Relaxed structures: MnPdGe

Films of MnPdGe with (10-10) faces were cut to different thicknesses. Each has the bulk's composition, and bare surfaces. The in-plane lattice was held at the bulk's, and all atoms relaxed.

MnPdGe (P-62m), spin-polarized, relaxed in LDA (GPAW):
{"group": "P-62m", "cell": {"a": 6.921, "c": 2.98}, "sites": [["Ge", "1b", 0, 0, 0.5], ["Ge", "2c", "1/3", "2/3", 0], ["Mn", "3g", 0, 0.6233, 0.5], ["Pd", "3f", 0, 0.293, 0]]}

The (10-10) surface of MnPdGe (P-62m), 4.0 Å film, spin-polarized, relaxed in LDA (GPAW):
6
Lattice="6.9217 0 0 0 2.9789 0 0 0 15.4828" pbc="T T F"
Ge 3.419 0 6.588
Pd 5.988 0 6.611
Mn 1.263 1.489 7.072
Mn 4.723 1.489 8.411
Pd 2.527 0 8.872
Ge 6.88 0 8.894

The (10-10) surface of MnPdGe (P-62m), 10.0 Å film, spin-polarized, relaxed in LDA (GPAW):
15
Lattice="6.9217 0 0 0 2.9789 0 0 0 21.4884" pbc="T T F"
Pd 5.925 0 6.61
Ge 3.397 0 6.653
Mn 1.312 1.489 7.051
Mn 4.732 1.489 8.435
Ge 0.031 0 8.777
Pd 2.479 0 9.002
Pd 5.483 0 10.744
Mn 0.86 1.489 10.744
Ge 3.471 1.489 10.744
Pd 2.479 0 12.486
Ge 0.031 0 12.711
Mn 4.732 1.489 13.053
Mn 1.312 1.489 14.438
Ge 3.397 0 14.835
Pd 5.925 0 14.878

The (10-10) surface of MnPdGe (P-62m), 16.0 Å film, spin-polarized, relaxed in LDA (GPAW):
24
Lattice="6.9217 0 0 0 2.9789 0 0 0 27.4941" pbc="T T F"
Pd 5.931 0 6.612
Ge 3.401 0 6.662
Mn 1.334 1.489 7.062
Mn 4.736 1.489 8.429
Ge 0.06 0 8.765
Pd 2.507 0 9.026
Pd 5.487 0 10.711
Mn 0.853 1.489 10.735
Ge 3.467 1.489 10.781
Pd 2.411 0 12.513
Ge 6.887 0 12.741
Mn 4.744 1.489 12.999
Mn 1.283 1.489 14.496
Ge 3.426 0 14.753
Pd 5.872 0 14.981
Ge 0.006 1.489 16.713
Pd 2.026 0 16.783
Mn 4.314 1.489 16.759
Pd 5.968 0 18.468
Ge 3.52 0 18.729
Mn 1.275 1.489 19.065
Mn 4.795 1.489 20.432
Ge 6.862 0 20.832
Pd 2.47 0 20.882
